Hexagonal ZrFe2Sb from first principles

This crystal was derived from ZrNi2Sb (P63/mmc) by replacing Ni by Fe.

The DFT code relaxed the cell in r2SCAN, with the DFT code's soft PAW datasets, plane waves to 500 eV, Gaussian smearing of 0.1 eV. A copy was also relaxed with the hybrid HSE06 and PBEsol.

Computing times, on virtual CPUs of a shared AMD EPYC server
Method | k-points | One run
r2SCAN | 10×10×5 | 93 s on 1 CPU
PBEsol | 10×10×5 | 64 s on 1 CPU
r2SCAN+rVV10 | 10×10×5 | 59 s on 1 CPU
HSE06 | 8×8×4 | 61 s on 12 CPUs
HSE12 | 8×8×4 | 51 s on 12 CPUs
PBEsol+DMFT (w2dynamics) | 12×12×6 | not given
One run is the wall time to compute the 8-atom cell from scratch, at fixed geometry with those k-points, plus any analysis of its bands, orbitals and charges, which differs between methods. DMFT's k-points and times are for primitive cells, which can have fewer atoms, and one run covers its bands and all the iterations of its loop.

r2SCAN tends to overstate a metal's moments. HSE06 tends to make a metal's bands too wide and its moments too large, so a GGA is often nearer to measurement. Bulk ZrFe2Sb was computed with parallel spins. At its relaxed geometry under PBEsol, one antiparallel start ends about 30 meV per magnetic atom lower, so the moment, gap and stability given are not the ground state's. That test may not hold for r2SCAN, which finds much larger moments.

Formation energy (eV/atom): r2SCAN gives −0.143, HSE06 gives −0.148, PBEsol gives −0.265
Spin moment per atom (μB): r2SCAN gives 1.04, HSE06 gives 1.16, PBEsol gives 0.54
Volume per atom (Å³): r2SCAN gives 16.94, HSE06 gives 17.43, PBEsol gives 15.57
Bulk modulus (GPa): r2SCAN gives 117, PBEsol gives 156

It has no band gap in r2SCAN, and the states at the Fermi level are mainly Fe d and Zr d. It has none in HSE06 or HSE12 either. Dynamical mean-field theory (PBEsol+DMFT in w2dynamics; U = 6.6 eV and J = 0.82 eV on Fe d; a static U of 2 eV on Sb p) describes the paramagnet at 600 K. Such results depend on U and J, and some true Mott insulators stay metals. The paramagnet is a metal whose quasiparticles are damped, so its mass enhancement is rough. It has a mass enhancement of 2.7 and unscreened d moments of up to 1.1 μB.

At 0 K, PBEsol finds no imaginary vibration at the zone centre.

The crystal is hexagonal (P63/mmc). Its primitive cell in POSCAR format:
ZrFe2Sb
1.0
4.4005 0 0
-2.2003 3.811 0
0 0 8.0804
Fe Zr Sb
4 2 2
Direct
0.6667 0.3333 0.4
0.3333 0.6667 0.9
0.6667 0.3333 0.1
0.3333 0.6667 0.6
0.6667 0.3333 0.75
0.3333 0.6667 0.25
0 0 0
0 0 0.5